Crystal record: SrCaMnSeO6 (I-4)

SrCaMnSeO6 was built from Sr2MnTeO6 (I4/m) by replacing Te by Se, then replacing 50% of the Sr by Ca in an ordered pattern.

r2SCAN: meta-GGA DFT (our DFT code), gave the structure
HSE06: hybrid DFT (our DFT code), relaxed for itself
PBEsol: plane-wave DFT (our DFT code), relaxed for itself

Computing times, on virtual CPUs of a shared Intel Xeon server
Method | k-points | One run
r2SCAN (our DFT code) | 7×7×7 | 3.4 min on 2 CPUs
PBEsol (our DFT code) | 7×7×7 | 4.4 min on 1 CPU
r2SCAN (our DFT code, second run) | 7×7×7 | 1.8 min on 2 CPUs
HSE06 (our DFT code) | 7×7×7 | 4.1 min on 8 CPUs
PBEsol+DMFT (w2dynamics) | 8×8×8 | not given
One run is the wall time to compute the 10-atom cell from scratch, at fixed geometry with those k-points, plus any analysis of its bands, orbitals and charges, which differs between methods. DMFT's k-points and times are for primitive cells, which can have fewer atoms, and one run covers its bands and all the iterations of its loop.

The formation energy's elemental references include antiferromagnetic fcc Mn. HSE06 tends to make a metal's bands too wide and its moments too large, so a GGA is often nearer to measurement. Bulk SrCaMnSeO6 was computed with parallel spins. At its relaxed geometry under PBEsol, the lower of two antiparallel starts ends about 35 meV per magnetic atom lower, so the moment, gap and stability given are not the ground state's.

Band gap (eV): r2SCAN gives 0.09, HSE06 gives 0.00, PBEsol gives 0.39
Formation energy (eV/atom): r2SCAN gives −2.084, HSE06 gives −1.825, PBEsol gives −1.984
Spin moment per atom (μB): r2SCAN gives 0.30, HSE06 gives 0.30, PBEsol gives 0.30
Volume per atom (Å³): r2SCAN gives 11.46, HSE06 gives 11.38, PBEsol gives 11.33

The r2SCAN gap is so narrow that the bands may be crossed or inverted. VdW-DF2 in the program VASP disagrees on the volume per atom, giving 12.45 Å³. Dynamical mean-field theory (PBEsol+DMFT in w2dynamics; U = 6.8 eV and J = 0.76 eV on Mn d; a static U of 8 eV on O p and 3 eV on Se p) describes the paramagnet at 600 K. Such results depend on U and J, and a gap is typically 0.6 eV off. The paramagnet is an insulator, whose states are 11% Mn d just below the gap and 55% just above. It has a gap of about 0.7 eV and unscreened d moments of up to 3.1 μB.

At 0 K, r2SCAN finds it unstable in this magnetic order.

The crystal is tetragonal (I-4). Its primitive cell in POSCAR format:
SrCaMnSeO6
1.0
-2.706 2.706 3.9135
2.706 -2.706 3.9135
2.706 2.706 -3.9135
O Mn Ca Sr Se
6 1 1 1 1
Direct
0.2468 0.2468 0
0.7532 0.7532 0
0.3019 0.2092 0.4909
0.7183 0.811 0.5091
0.189 0.6981 0.9073
0.7908 0.2817 0.0927
0 0 0
0.75 0.25 0.5
0.25 0.75 0.5
0.5 0.5 0